Relaxed structures: BaScLiSSe2

Biaxial strain was applied to BaScLiSSe2 in the (100) plane. Positive strain is tensile. Indices refer to the conventional cell of the ordered crystal (Cmcm). The atoms and the rest of the lattice relaxed, so that the only stress is the imposed one.

BaScLiSSe2 (Cmcm), relaxed in PBEsol (our DFT code):
{"group": "Cmcm", "cell": {"a": 4.049, "b": 13.52, "c": 9.882}, "sites": [["Ba", "4c", 0, 0.2604, 0.75], ["Li", "4c", 0, 0.4748, 0.25], ["S", "4c", 0, 0.0611, 0.25], ["Sc", "4a", 0, 0, 0], ["Se", "8f", 0, 0.3688, 0.0498]]}

BaScLiSSe2 (Cmcm), relaxed in vdW-DF3-opt1 (Quantum ESPRESSO):
{"group": "Cmcm", "cell": {"a": 4.057, "b": 13.569, "c": 9.926}, "sites": [["Ba", "4c", 0, 0.2603, 0.75], ["Li", "4c", 0, 0.4743, 0.25], ["S", "4c", 0, 0.0603, 0.25], ["Sc", "4a", 0, 0, 0], ["Se", "8f", 0, 0.3689, 0.0498]]}

BaScLiSSe2 (Cmcm), relaxed in r2SCAN+D3(BJ)-ATM (our DFT code):
{"group": "Cmcm", "cell": {"a": 4.072, "b": 13.676, "c": 9.975}, "sites": [["Ba", "4c", 0, 0.2609, 0.75], ["Li", "4c", 0, 0.474, 0.25], ["S", "4c", 0, 0.0597, 0.25], ["Sc", "4a", 0, 0, 0], ["Se", "8f", 0, 0.3699, 0.0504]]}

BaScLiSSe2 (Cmcm), relaxed in HSE06 (our DFT code):
{"group": "Cmcm", "cell": {"a": 4.086, "b": 13.743, "c": 9.988}, "sites": [["Ba", "4c", 0, 0.2612, 0.75], ["Li", "4c", 0, 0.4748, 0.25], ["S", "4c", 0, 0.06, 0.25], ["Sc", "4a", 0, 0, 0], ["Se", "8f", 0, 0.3706, 0.0504]]}

BaScLiSSe2 (Cmcm), relaxed in HISS (our DFT code):
{"group": "Cmcm", "cell": {"a": 4.08, "b": 13.726, "c": 9.98}, "sites": [["Ba", "4c", 0, 0.2615, 0.75], ["Li", "4c", 0, 0.4745, 0.25], ["S", "4c", 0, 0.0597, 0.25], ["Sc", "4a", 0, 0, 0], ["Se", "8f", 0, 0.3707, 0.0502]]}

BaScLiSSe2 (Cmcm), -1% biaxial strain in the (100) plane, relaxed in r2SCAN (our DFT code):
{"group": "Cmcm", "cell": {"a": 4.119, "b": 13.627, "c": 9.919}, "sites": [["Ba", "4c", 0, 0.26, 0.75], ["Li", "4c", 0, 0.4756, 0.25], ["S", "4c", 0, 0.06, 0.25], ["Sc", "4a", 0, 0, 0], ["Se", "8f", 0, 0.3701, 0.0503]]}

BaScLiSSe2 (Cmcm), -1% biaxial strain in the (100) plane, relaxed in PBEsol (our DFT code):
{"group": "Cmcm", "cell": {"a": 4.076, "b": 13.385, "c": 9.783}, "sites": [["Ba", "4c", 0, 0.2591, 0.75], ["Li", "4c", 0, 0.4764, 0.25], ["S", "4c", 0, 0.0617, 0.25], ["Sc", "4a", 0, 0, 0], ["Se", "8f", 0, 0.3685, 0.0497]]}

BaScLiSSe2 (Cmcm), -1% biaxial strain in the (100) plane, relaxed in r2SCAN+D3(BJ)-ATM (our DFT code):
{"group": "Cmcm", "cell": {"a": 4.098, "b": 13.54, "c": 9.875}, "sites": [["Ba", "4c", 0, 0.2597, 0.75], ["Li", "4c", 0, 0.4754, 0.25], ["S", "4c", 0, 0.0602, 0.25], ["Sc", "4a", 0, 0, 0], ["Se", "8f", 0, 0.3695, 0.0502]]}

BaScLiSSe2 (Cmcm), -1% biaxial strain in the (100) plane, relaxed in HSE06 (our DFT code):
{"group": "Cmcm", "cell": {"a": 4.111, "b": 13.605, "c": 9.889}, "sites": [["Ba", "4c", 0, 0.26, 0.75], ["Li", "4c", 0, 0.4761, 0.25], ["S", "4c", 0, 0.0604, 0.25], ["Sc", "4a", 0, 0, 0], ["Se", "8f", 0, 0.3702, 0.0502]]}

BaScLiSSe2 (Cmcm), -1% biaxial strain in the (100) plane, relaxed in HISS (our DFT code):
{"group": "Cmcm", "cell": {"a": 4.106, "b": 13.589, "c": 9.88}, "sites": [["Ba", "4c", 0, 0.2602, 0.75], ["Li", "4c", 0, 0.4758, 0.25], ["S", "4c", 0, 0.0601, 0.25], ["Sc", "4a", 0, 0, 0], ["Se", "8f", 0, 0.3703, 0.05]]}

BaScLiSSe2 (Cmcm), +1% biaxial strain in the (100) plane, relaxed in r2SCAN (our DFT code):
{"group": "Cmcm", "cell": {"a": 4.069, "b": 13.902, "c": 10.12}, "sites": [["Ba", "4c", 0, 0.2623, 0.75], ["Li", "4c", 0, 0.4732, 0.25], ["S", "4c", 0, 0.0594, 0.25], ["Sc", "4a", 0, 0, 0], ["Se", "8f", 0, 0.371, 0.0508]]}

BaScLiSSe2 (Cmcm), +1% biaxial strain in the (100) plane, relaxed in PBEsol (our DFT code):
{"group": "Cmcm", "cell": {"a": 4.023, "b": 13.655, "c": 9.981}, "sites": [["Ba", "4c", 0, 0.2615, 0.75], ["Li", "4c", 0, 0.4735, 0.25], ["S", "4c", 0, 0.0607, 0.25], ["Sc", "4a", 0, 0, 0], ["Se", "8f", 0, 0.3692, 0.05]]}

BaScLiSSe2 (Cmcm), +1% biaxial strain in the (100) plane, relaxed in r2SCAN+D3(BJ)-ATM (our DFT code):
{"group": "Cmcm", "cell": {"a": 4.047, "b": 13.813, "c": 10.075}, "sites": [["Ba", "4c", 0, 0.262, 0.75], ["Li", "4c", 0, 0.4729, 0.25], ["S", "4c", 0, 0.0594, 0.25], ["Sc", "4a", 0, 0, 0], ["Se", "8f", 0, 0.3703, 0.0506]]}

BaScLiSSe2 (Cmcm), +1% biaxial strain in the (100) plane, relaxed in HSE06 (our DFT code):
{"group": "Cmcm", "cell": {"a": 4.063, "b": 13.88, "c": 10.088}, "sites": [["Ba", "4c", 0, 0.2624, 0.75], ["Li", "4c", 0, 0.4738, 0.25], ["S", "4c", 0, 0.0597, 0.25], ["Sc", "4a", 0, 0, 0], ["Se", "8f", 0, 0.3711, 0.0506]]}

BaScLiSSe2 (Cmcm), +1% biaxial strain in the (100) plane, relaxed in HISS (our DFT code):
{"group": "Cmcm", "cell": {"a": 4.057, "b": 13.864, "c": 10.08}, "sites": [["Ba", "4c", 0, 0.2626, 0.75], ["Li", "4c", 0, 0.4734, 0.25], ["S", "4c", 0, 0.0594, 0.25], ["Sc", "4a", 0, 0, 0], ["Se", "8f", 0, 0.3712, 0.0504]]}

BaScLiSSe2 (Cmcm), +2% biaxial strain in the (100) plane, relaxed in r2SCAN (our DFT code):
{"group": "Cmcm", "cell": {"a": 4.047, "b": 14.04, "c": 10.22}, "sites": [["Ba", "4c", 0, 0.2634, 0.75], ["Li", "4c", 0, 0.4725, 0.25], ["S", "4c", 0, 0.0593, 0.25], ["Sc", "4a", 0, 0, 0], ["Se", "8f", 0, 0.3715, 0.0511]]}

BaScLiSSe2 (Cmcm), +2% biaxial strain in the (100) plane, relaxed in PBEsol (our DFT code):
{"group": "Cmcm", "cell": {"a": 3.999, "b": 13.79, "c": 10.08}, "sites": [["Ba", "4c", 0, 0.2626, 0.75], ["Li", "4c", 0, 0.4725, 0.25], ["S", "4c", 0, 0.0605, 0.25], ["Sc", "4a", 0, 0, 0], ["Se", "8f", 0, 0.3696, 0.0503]]}

BaScLiSSe2 (Cmcm), +2% biaxial strain in the (100) plane, relaxed in vdW-DF3-opt1 (Quantum ESPRESSO):
{"group": "Cmcm", "cell": {"a": 4.006, "b": 13.842, "c": 10.124}, "sites": [["Ba", "4c", 0, 0.2626, 0.75], ["Li", "4c", 0, 0.4719, 0.25], ["S", "4c", 0, 0.0596, 0.25], ["Sc", "4a", 0, 0, 0], ["Se", "8f", 0, 0.3697, 0.0502]]}

BaScLiSSe2 (Cmcm), +2% biaxial strain in the (100) plane, relaxed in r2SCAN+D3(BJ)-ATM (our DFT code):
{"group": "Cmcm", "cell": {"a": 4.025, "b": 13.95, "c": 10.175}, "sites": [["Ba", "4c", 0, 0.263, 0.75], ["Li", "4c", 0, 0.472, 0.25], ["S", "4c", 0, 0.0592, 0.25], ["Sc", "4a", 0, 0, 0], ["Se", "8f", 0, 0.3708, 0.0509]]}

BaScLiSSe2 (Cmcm), +2% biaxial strain in the (100) plane, relaxed in HSE06 (our DFT code):
{"group": "Cmcm", "cell": {"a": 4.041, "b": 14.018, "c": 10.188}, "sites": [["Ba", "4c", 0, 0.2635, 0.75], ["Li", "4c", 0, 0.473, 0.25], ["S", "4c", 0, 0.0597, 0.25], ["Sc", "4a", 0, 0, 0], ["Se", "8f", 0, 0.3717, 0.051]]}

BaScLiSSe2 (Cmcm), +2% biaxial strain in the (100) plane, relaxed in HISS (our DFT code):
{"group": "Cmcm", "cell": {"a": 4.035, "b": 14.001, "c": 10.18}, "sites": [["Ba", "4c", 0, 0.2638, 0.75], ["Li", "4c", 0, 0.4726, 0.25], ["S", "4c", 0, 0.0593, 0.25], ["Sc", "4a", 0, 0, 0], ["Se", "8f", 0, 0.3718, 0.0507]]}

BaScLiSSe2 (Cmcm), +2% biaxial strain in the (100) plane, other dimensions held, relaxed in r2SCAN (our DFT code):
{"group": "Cmcm", "cell": {"a": 4.093, "b": 14.04, "c": 10.22}, "sites": [["Ba", "4c", 0, 0.2631, 0.75], ["Li", "4c", 0, 0.4735, 0.25], ["S", "4c", 0, 0.0594, 0.25], ["Sc", "4a", 0, 0, 0], ["Se", "8f", 0, 0.372, 0.051]]}

BaScLiSSe2 (Cmcm), +2% biaxial strain in the (100) plane, other dimensions held, relaxed in PBEsol (our DFT code):
{"group": "Cmcm", "cell": {"a": 4.049, "b": 13.79, "c": 10.08}, "sites": [["Ba", "4c", 0, 0.2622, 0.75], ["Li", "4c", 0, 0.4738, 0.25], ["S", "4c", 0, 0.0606, 0.25], ["Sc", "4a", 0, 0, 0], ["Se", "8f", 0, 0.3703, 0.0503]]}

BaScLiSSe2 (Cmcm), +2% biaxial strain in the (100) plane, other dimensions held, relaxed in r2SCAN+D3(BJ)-ATM (our DFT code):
{"group": "Cmcm", "cell": {"a": 4.072, "b": 13.95, "c": 10.175}, "sites": [["Ba", "4c", 0, 0.2627, 0.75], ["Li", "4c", 0, 0.4731, 0.25], ["S", "4c", 0, 0.0594, 0.25], ["Sc", "4a", 0, 0, 0], ["Se", "8f", 0, 0.3713, 0.0509]]}

BaScLiSSe2 (Cmcm), +2% biaxial strain in the (100) plane, other dimensions held, relaxed in HSE06 (our DFT code):
{"group": "Cmcm", "cell": {"a": 4.086, "b": 14.018, "c": 10.188}, "sites": [["Ba", "4c", 0, 0.2633, 0.75], ["Li", "4c", 0, 0.474, 0.25], ["S", "4c", 0, 0.0597, 0.25], ["Sc", "4a", 0, 0, 0], ["Se", "8f", 0, 0.3722, 0.0509]]}

BaScLiSSe2 (Cmcm), +2% biaxial strain in the (100) plane, other dimensions held, relaxed in HISS (our DFT code):
{"group": "Cmcm", "cell": {"a": 4.08, "b": 14.001, "c": 10.18}, "sites": [["Ba", "4c", 0, 0.2635, 0.75], ["Li", "4c", 0, 0.4736, 0.25], ["S", "4c", 0, 0.0594, 0.25], ["Sc", "4a", 0, 0, 0], ["Se", "8f", 0, 0.3723, 0.0507]]}
